AgInZnSiTe4 (I-4)

AgInZnSiTe4 was built from AgCuZnSiTe4 (I-4) by replacing Cu by In.

How was it computed?
We optimised the atoms and lattice with plane-wave PBEsol in VASP, keeping the symmetry. For comparison we relaxed it with the hybrid HSE06 (VASP) and the machine-learned potential PET-MAD-S 1.6.

Computing times, on virtual CPUs of a shared Intel Xeon server
Method | k-points | One run
PBEsol (VASP) | 6×6×6 | 3.8 min on 1 CPU
SCAN+rVV10 (VASP) | 6×6×6 | 5.2 min on 16 CPUs
HSE06 (VASP) | 3×3×3 | 4 min on 16 CPUs
PET-MAD-S 1.6 | n/a | under 1 s on 1 CPU
One run is the wall time to compute the 8-atom cell from scratch, at fixed geometry with those k-points, plus any analysis of its bands, orbitals and charges, which differs between methods. Semilocal runs correct the energies, forces and stresses of HSE06 (VASP) for a coarse k-mesh, and a single run's time leaves them out.

A machine-learned potential finds that this structure, once disturbed, distorts and gains at least 15 meV per atom. Spin-orbit coupling is left out of the properties listed below, though the crystal holds Te. The HSE06 k-mesh is coarse, which can put its gap about 0.1 eV off.

Where are the atoms?
data_AgInZnSiTe4
_symmetry_space_group_name_H-M 'I-4'
_symmetry_Int_Tables_number 82
_cell_length_a 6.452
_cell_length_b 6.452
_cell_length_c 12.401
_cell_angle_alpha 90
_cell_angle_beta 90
_cell_angle_gamma 90
loop_
_atom_site_label
_atom_site_fract_x
_atom_site_fract_y
_atom_site_fract_z
Si1 0 0.5 0.25
In1 0 0 0.5
Zn1 0.5 0 0.25
Ag1 0 0 0
Te1 0.2663 0.2411 0.371

Zn has 4 Te at 2.64 Å; In has 4 Te at 2.82 Å; Si has 4 Te at 2.83 Å.

What is known of its stability?
At 0 K, PBEsol finds it unstable against strain.

What does the calculation predict?
Method | Band gap (eV) | Formation energy (eV/atom) | Volume per atom (Å³) | Highest TO phonon at Γ (cm⁻¹)
PBEsol | 0.00 | −0.025 | 32.27 | 222
HSE06 | 0.71 | −0.163 | 33.43 | n/a
PET-MAD-S 1.6 | n/a | −0.150 | 33.22 | 217

It has no band gap in PBEsol.